Crystal record: AuGaSe2 (P1)

AuGaSe2 was built from AuGaTe2 (P1) by replacing Te by Se.

How was it computed?
The geometry is from rVV10 (our DFT code, 420 eV cutoff). Single-point runs followed with the hybrid HSE06+D3(BJ) (VASP) and the hybrid sX-LDA (VASP).

Computing times, on virtual CPUs of a shared AMD EPYC server
Method | k-points | One run
rVV10 (our DFT code) | 9×9×7 | 1.7 min on 1 CPU
sX-LDA (VASP) | 5×5×4 | not given
HSE06+D3(BJ) (VASP) | 10×10×8 | not given
One run is the wall time to compute the 4-atom cell from scratch, at fixed geometry with those k-points, plus any analysis of its bands, orbitals and charges, which differs between methods. HSE06+D3(BJ) (VASP) takes its exact exchange from every second k-point along each axis.

The cell's proportions changed by 47% as it relaxed. sX-LDA is the LDA with full exact exchange under Thomas-Fermi (exponential) screening. This is VASP's form of it, with one range for all crystals, so its errors needn't be those of other published forms. sX-LDA typically makes a semiconductor's gap 0.5 eV too narrow. The geometry comes from the rVV10 functional, which tends to make lattice constants too large, by up to about 3%.

Where are the atoms?
data_AuGaSe2
_symmetry_space_group_name_H-M 'P1'
_symmetry_Int_Tables_number 1
_cell_length_a 4.19
_cell_length_b 4.611
_cell_length_c 5.295
_cell_angle_alpha 90.12
_cell_angle_beta 95.86
_cell_angle_gamma 90.9
loop_
_atom_site_label
_atom_site_fract_x
_atom_site_fract_y
_atom_site_fract_z
Ga1 0.6388 0.1207 0.5693
Se1 0.5454 0.7649 0.2372
Se2 0.1654 0.3737 0.6985
Au1 0.9786 0.9857 0.9958

What is known of its stability?
At 0 K, rVV10 finds no imaginary vibration at the zone centre.

What does the calculation predict?
Property | Method and value
Band gap (eV) | rVV10 gives 0.69, HSE06+D3(BJ) gives 1.41, sX-LDA gives 1.09
Formation energy (eV/atom) | rVV10 gives −0.243
Volume per atom (Å³) | rVV10 gives 25.44
Bulk modulus (GPa) | rVV10 gives 25
Harmonic-mean hole mass (m_e) | rVV10 gives 0.61
Shear modulus (GPa) | rVV10 gives 11

In rVV10 the gap is indirect; the valence edge is mainly Se p. LDA in the program VASP has no result, as its relaxation didn't settle in 14 steps. Local-orbital vdW-DF-cx in the program SIESTA has no result, as its relaxation didn't settle in 14 steps.